Orthorhombic Ti4NiCu3 from first principles

Ti4NiCu3 was built from Ti4RuCu3 (Pmm2; itself made from TiCu by substitution) by replacing Ru by Ni.

How was it computed?
The geometry is from r2SCAN (VASP, 500 eV cutoff) under symmetry constraints. Values from PBEsol (VASP) and the machine-learned potential PET-OMat-S follow a separate relaxation.

Computing times, on virtual CPUs of a shared Intel Xeon server
Method | k-points | One run
r2SCAN (VASP) | 13×6×7 | 3.1 min on 12 CPUs
PBEsol (VASP) | 13×6×7 | 2.2 min on 4 CPUs
MGGAC (VASP) | 13×6×7 | 11 min on 4 CPUs
PET-OMat-S | n/a | under 1 s on 1 CPU
One run is the wall time to compute the 8-atom cell from scratch, at fixed geometry with those k-points, plus any analysis of its bands, orbitals and charges, which differs between methods.

The properties listed below are for a state with no moment on Ni. The density of states is a broadened average over interpolated bands, and can be 20% or more from the value at the Fermi level itself.

Where are the atoms?
data_Ti4NiCu3
_symmetry_space_group_name_H-M 'Pmm2'
_symmetry_Int_Tables_number 25
_cell_length_a 3.081
_cell_length_b 6.169
_cell_length_c 5.87
_cell_angle_alpha 90
_cell_angle_beta 90
_cell_angle_gamma 90
loop_
_atom_site_label
_atom_site_fract_x
_atom_site_fract_y
_atom_site_fract_z
Ti1 0 0.5 0.3494
Ti2 0.5 0.2576 0.6516
Ti3 0 0 0.3591
Cu1 0.5 0.2491 0.1086
Cu2 0 0 0.8914
Ni1 0 0.5 0.8796

What is known of its stability?
At 0 K, PET-OMat-S finds no imaginary vibration in a supercell of 16 atoms.

What does the calculation predict?
Property | r2SCAN | PBEsol | PET-OMat-S
Formation energy (eV/atom) | −0.192 | −0.200 | −0.205
Volume per atom (Å³) | 13.95 | 13.63 | 14.13
Bulk modulus (GPa) | n/a | n/a | 132
Density of states at E_F (states/eV per atom) | 0.60 | 0.60 | n/a

It has no band gap in r2SCAN.